NiPtPd2Si4 (P-1)

This crystal was modelled from PtPdSi2 (P21/m; itself made from PtSi by substitution) by making a 2 + 2 superlattice of Pt and Ni (010) planes (on the ordered crystal's own axes).

The geometry is from PBE (VASP, 450 eV cutoff) under symmetry constraints. Values from the machine-learned potential MACE-MPA-0 follow a separate relaxation.

Computing times, on virtual CPUs of a shared server
Method | k-points | One run
PBE (VASP) | 6×5×5 | 2.6 min on 6 CPUs
MACE-MPA-0 | n/a | under 1 s on 1 CPU
One run is the wall time to compute the 16-atom cell from scratch, at fixed geometry with those k-points, plus any analysis of its bands, orbitals and charges, which differs between methods.

The density of states is a broadened average over interpolated bands, and can be 20% or more from the value at the Fermi level itself. The properties listed below are for a state with no moment on Ni.

{"space_group": "P-1 (No. 2)", "abc_angstrom": [5.553, 6, 6.948], "angles": [89.85, 89.88, 89.76], "sites": [["Si", "2i", 0.3006, 0.0705, 0.8806], ["Si", "2i", 0.3174, 0.0826, 0.3717], ["Si", "2i", 0.1642, 0.5689, 0.1153], ["Si", "2i", 0.1727, 0.5866, 0.6355], ["Pd", "2i", 0.5039, 0.3051, 0.1197], ["Pd", "2i", 0.4995, 0.3089, 0.6296], ["Ni", "2i", 0.0079, 0.1912, 0.1227], ["Pt", "2i", 0.0001, 0.1915, 0.629]]}

Property | PBE | MACE-MPA-0
Formation energy (eV/atom) | −0.551 | −0.565
Volume per atom (Å³) | 14.47 | 14.23
Bulk modulus (GPa) | n/a | 159
Density of states within 0.4 eV of E_F (states/eV per atom) | 0.29 | n/a

It has no band gap in PBE.

At 0 K, MACE-MPA-0 finds no imaginary vibration in a supercell of 32 atoms.